Relaxed structures: MoPd5

Films of MoPd5 with (10-10) faces were cut to different thicknesses. Each has the bulk's composition, and bare surfaces. Indices refer to the conventional cell of the ordered crystal (P-62m). On the hexagonal axes of the simpler crystal in which Mo and Pd aren't told apart, (10-10) is of the type {11-20}. The in-plane lattice was held at the bulk's, and all atoms relaxed.

The (10-10) surface of MoPd5 (P-62m), 4.1 Å film, relaxed in r2SCAN (VASP):
6
Lattice="4.8067 0 0 0 4.4673 0 0 0 15.75" pbc="T T F"
Pd 4.79 0 6.504
Pd 1.643 2.234 6.506
Mo 2.366 0 7.875
Pd 3.995 2.234 7.875
Pd 4.79 0 9.246
Pd 1.643 2.234 9.244

The (10-10) surface of MoPd5 (P-62m), 4.1 Å film, relaxed in PBEsol (VASP):
6
Lattice="4.7631 0 0 0 4.4344 0 0 0 15.75" pbc="T T F"
Pd 4.739 0 6.524
Pd 1.624 2.217 6.526
Mo 2.358 0 7.875
Pd 3.968 2.217 7.875
Pd 4.739 0 9.226
Pd 1.624 2.217 9.224

The (10-10) surface of MoPd5 (P-62m), 8.3 Å film, relaxed in r2SCAN (VASP):
12
Lattice="4.8067 0 0 0 4.4673 0 0 0 19.875" pbc="T T F"
Pd 4.794 0 6.536
Pd 1.626 2.234 6.536
Pd 3.964 2.234 7.805
Mo 2.412 0 7.912
Pd 0.018 0 9.261
Pd 1.606 2.234 9.251
Pd 2.421 0 10.614
Pd 4.009 2.234 10.624
Mo 0.008 0 11.963
Pd 1.561 2.234 12.07
Pd 2.391 0 13.339
Pd 4.029 2.234 13.339

The (10-10) surface of MoPd5 (P-62m), 8.3 Å film, relaxed in PBEsol (VASP):
12
Lattice="4.7631 0 0 0 4.4344 0 0 0 19.875" pbc="T T F"
Pd 4.744 0 6.562
Pd 1.608 2.217 6.571
Pd 3.937 2.217 7.827
Mo 2.391 0 7.922
Pd 0.017 0 9.263
Pd 1.591 2.217 9.263
Pd 2.398 0 10.612
Pd 3.973 2.217 10.612
Mo 0.01 0 11.953
Pd 1.556 2.217 12.048
Pd 2.363 0 13.313
Pd 3.99 2.217 13.304

The (10-10) surface of MoPd5 (P-62m), 12.4 Å film, relaxed in r2SCAN (VASP):
18
Lattice="4.8067 0 0 0 4.4673 0 0 0 24" pbc="T T F"
Pd 4.788 0 6.498
Pd 1.629 2.234 6.526
Pd 3.972 2.234 7.789
Mo 2.419 0 7.884
Pd 0.017 0 9.237
Pd 1.614 2.234 9.231
Pd 2.408 0 10.613
Pd 4.006 2.234 10.633
Mo 4.805 0 12
Pd 1.555 2.234 12
Pd 2.408 0 13.387
Pd 4.006 2.234 13.367
Pd 0.017 0 14.763
Pd 1.614 2.234 14.769
Mo 2.419 0 16.116
Pd 3.972 2.234 16.211
Pd 4.788 0 17.502
Pd 1.629 2.234 17.474

The (10-10) surface of MoPd5 (P-62m), 12.4 Å film, relaxed in PBEsol (VASP):
18
Lattice="4.7631 0 0 0 4.4344 0 0 0 24" pbc="T T F"
Pd 4.739 0 6.548
Pd 1.613 2.217 6.577
Pd 3.945 2.217 7.831
Mo 2.395 0 7.914
Pd 0.015 0 9.262
Pd 1.599 2.217 9.259
Pd 2.386 0 10.626
Pd 3.969 2.217 10.642
Mo 4.762 0 12
Pd 1.547 2.217 12
Pd 2.386 0 13.374
Pd 3.969 2.217 13.358
Pd 0.015 0 14.738
Pd 1.599 2.217 14.741
Mo 2.395 0 16.086
Pd 3.945 2.217 16.169
Pd 1.613 2.217 17.423
Pd 4.739 0 17.452

The (10-10) surface of MoPd5 (P-62m), 16.5 Å film, relaxed in r2SCAN (VASP):
24
Lattice="4.8067 0 0 0 4.4673 0 0 0 28.125" pbc="T T F"
Pd 4.784 0 6.484
Pd 1.62 2.234 6.513
Pd 3.966 2.234 7.77
Mo 2.421 0 7.871
Pd 0.016 0 9.219
Pd 1.611 2.234 9.215
Pd 2.408 0 10.586
Pd 4.012 2.234 10.624
Mo 0.002 0 11.976
Pd 1.567 2.234 11.988
Pd 2.412 0 13.361
Pd 4.02 2.234 13.353
Pd 0.008 0 14.764
Pd 1.617 2.234 14.772
Mo 2.405 0 16.149
Pd 3.971 2.234 16.137
Pd 0.004 0 17.539
Pd 1.609 2.234 17.501
Pd 2.42 0 18.906
Pd 4.015 2.234 18.91
Mo 0.017 0 20.254
Pd 1.563 2.234 20.355
Pd 2.381 0 21.641
Pd 4.024 2.234 21.612

The (10-10) surface of MoPd5 (P-62m), 16.5 Å film, relaxed in PBEsol (VASP):
24
Lattice="4.7631 0 0 0 4.4344 0 0 0 28.125" pbc="T T F"
Pd 4.737 0 6.552
Pd 1.604 2.217 6.581
Pd 3.939 2.217 7.829
Mo 2.397 0 7.915
Pd 0.015 0 9.259
Pd 1.596 2.217 9.26
Pd 2.385 0 10.618
Pd 3.974 2.217 10.647
Mo 0.003 0 11.992
Pd 1.559 2.217 12.005
Pd 2.389 0 13.368
Pd 3.982 2.217 13.36
Pd 0.007 0 14.757
Pd 1.601 2.217 14.765
Mo 2.384 0 16.133
Pd 3.94 2.217 16.12
Pd 0.004 0 17.507
Pd 1.592 2.217 17.478
Pd 2.396 0 18.866
Pd 3.978 2.217 18.865
Mo 0.015 0 20.21
Pd 1.557 2.217 20.296
Pd 3.986 2.217 21.544
Pd 2.355 0 21.573
